Relaxed structures: TiBi2AlO6

Films of TiBi2AlO6 with (11-20) faces were cut to different thicknesses. Each has the bulk's composition, and bare surfaces. The in-plane lattice was held at the bulk's, and all atoms relaxed.

The (11-20) surface of TiBi2AlO6 (R-3), 5.5 Å film, relaxed in PBEsol:
20
Lattice="5.3598 0.0018 0 -0.3701 7.6998 0 0 0 18.3385" pbc="T T F"
O 3.432 7.693 6.763
Bi 0.301 1.891 7.096
O 1.033 4.088 7.199
Bi 4.792 5.62 7.553
Ti 2.814 0.145 8.155
O 2.216 2 8.159
O 0.502 7.554 8.161
Al 2.276 3.859 8.45
O 4.06 3.654 8.563
O 2.512 5.792 8.586
O 3.795 0.199 9.776
O 4.972 5.761 9.752
Al -0.152 7.691 9.889
O 0.279 1.851 10.179
Ti 5.041 3.707 10.183
O 1.623 3.996 10.177
Bi 2.693 5.933 10.785
O 1.092 7.463 11.139
Bi 2.194 1.96 11.243
O 4.052 3.86 11.576

The (11-20) surface of TiBi2AlO6 (R-3), 8.3 Å film, relaxed in PBEsol:
30
Lattice="5.3598 0.0018 0 -0.3701 7.6998 0 0 0 21.1093" pbc="T T F"
O 3.864 7.594 6.702
O 1.071 3.955 6.915
O 2.526 1.92 7.513
Bi 0.185 1.984 7.543
Bi 0.015 5.858 7.554
Ti 2.888 0.028 7.794
Al 2.497 3.791 8.051
O 2.57 5.671 8.196
O 4.131 3.404 8.92
O 1.04 0.613 9.154
O 3.77 0.13 9.503
O 1.424 3.546 9.547
O -0.113 5.786 9.902
Bi 2.411 5.878 10.526
Al 0 0 10.555
Bi 2.579 1.824 10.583
Ti -0.185 3.85 10.555
O 5.102 1.916 11.207
O 3.566 4.156 11.563
O 1.22 7.572 11.607
O 3.949 7.088 11.955
O 0.858 4.297 12.189
O 2.42 2.031 12.914
Al 2.493 3.911 13.058
Ti 2.102 7.674 13.315
Bi 4.975 1.843 13.555
Bi 4.805 5.718 13.566
O 2.463 5.781 13.596
O 3.919 3.747 14.195
O 1.126 0.107 14.408

The (11-20) surface of TiBi2AlO6 (R-3), 11.1 Å film, relaxed in PBEsol:
40
Lattice="5.3598 0.0018 0 -0.3701 7.6998 0 0 0 23.8801" pbc="T T F"
O 1.407 3.943 6.621
O 3.816 7.555 6.732
Bi 0.492 1.393 7.083
Bi 0.34 5.75 7.093
O 2.682 1.944 7.871
Ti 2.957 0.064 7.962
Al 2.436 3.789 8.077
O 2.168 5.814 8.253
O 0.954 0.264 8.933
O 4.051 3.962 8.892
O 1.402 3.714 9.573
O 3.364 7.691 9.653
Ti 5.069 3.893 10.379
Al 5.357 0.023 10.548
O -0.049 5.808 10.598
Bi 2.621 1.868 10.712
Bi 2.278 5.824 10.663
O 5.014 1.925 10.834
O 1.556 0.09 11.613
O 3.579 4.05 11.684
O 3.905 7.502 12.196
O 0.939 3.761 12.267
O 2.841 1.928 13.046
Bi 5.234 1.985 13.168
Bi -0.153 5.727 13.217
Al 2.497 3.83 13.332
O 2.174 5.742 13.282
Ti 2.416 7.659 13.501
O 4.12 3.862 14.227
O 1.093 0.137 14.307
O 1.54 3.587 14.947
O 3.433 7.591 14.988
O -0.043 5.736 15.627
Al 0.059 0.062 15.803
Ti 4.898 3.788 15.918
O 5.173 1.909 16.009
Bi 2.002 2.458 16.797
Bi 1.785 5.8 16.787
O 3.668 3.998 17.148
O 0.718 7.608 17.259
